Trigonal CsCu3Se2 from first principles

CsCu3Se2 was modelled from CsCu3O2 (P-3m1) by replacing O by Se.

We optimised the atoms and lattice with plane-wave r2SCAN in VASP, keeping the symmetry. We then ran the hybrid HSE06 (VASP) on the result. For comparison we relaxed it with PBEsol (VASP).

Computing times, on virtual CPUs of a shared AMD EPYC server
Method | k-points | One run
r2SCAN (VASP) | 6×6×5 | 6.1 min on 2 CPUs
PBEsol (VASP) | 6×6×5 | 1.8 min on 1 CPU
HSE06 (VASP) | 3×3×3 | 2.7 min on 8 CPUs
RS-DDH (VASP) | 3×3×3 | 2.8 min on 8 CPUs
One run is the wall time to compute the 6-atom cell from scratch, at fixed geometry with those k-points, plus any analysis of its bands, orbitals and charges, which differs between methods. One run of RS-DDH (VASP) leaves out the run for its permittivity.

The cell's proportions changed by 25% as it relaxed. For the thermal conductivity, force constants were fitted to randomly displaced supercells, with k-meshes of their own, for the phonons' Boltzmann equation with three-phonon, four-phonon and isotope scattering. The crystal is perfect, ordered and at its 0 K volume, and conduction and scattering by electrons are left out. With r2SCAN or PBEsol, half of about 90 measured crystals came within a fifth and nine in ten within a factor of 2, not counting the softest and most anharmonic, for which no value is given. Heat that tunnels between modes is added, by Wigner's formula. Where no program gave Born charges under r2SCAN, PBEsol's were used, which in eleven tests changed a value by up to 4%.

The crystal is trigonal, P-3m1 (No. 164), with a = 5.322 Å, c = 7.260 Å. Its sites are Se 2d (1/3, 2/3, 0.266); Cu 3f (0, 1/2, 1/2); Cs 1a (0, 0, 0).

Method | Band gap (eV) | Formation energy (eV/atom) | Volume per atom (Å³) | Mean lattice thermal conductivity at 300 K (W/(m K))
r2SCAN | 1.70 | −0.529 | 29.68 | 1.05
HSE06 | 2.62 | n/a | n/a | n/a
PBEsol | 1.41 | −0.389 | 28.58 | 1.07

In r2SCAN the valence edge is mainly Cu d; the conduction edge is mainly Cu p. PBEsol+D3(BJ) in the program GPAW disagrees on the volume per atom, giving 26.30 Å³.

At 0 K, r2SCAN finds no imaginary vibration at the zone centre, though the machine-learned potential PET-MAD-S 1.6+D3(BJ) finds a vibration that is very soft or unstable.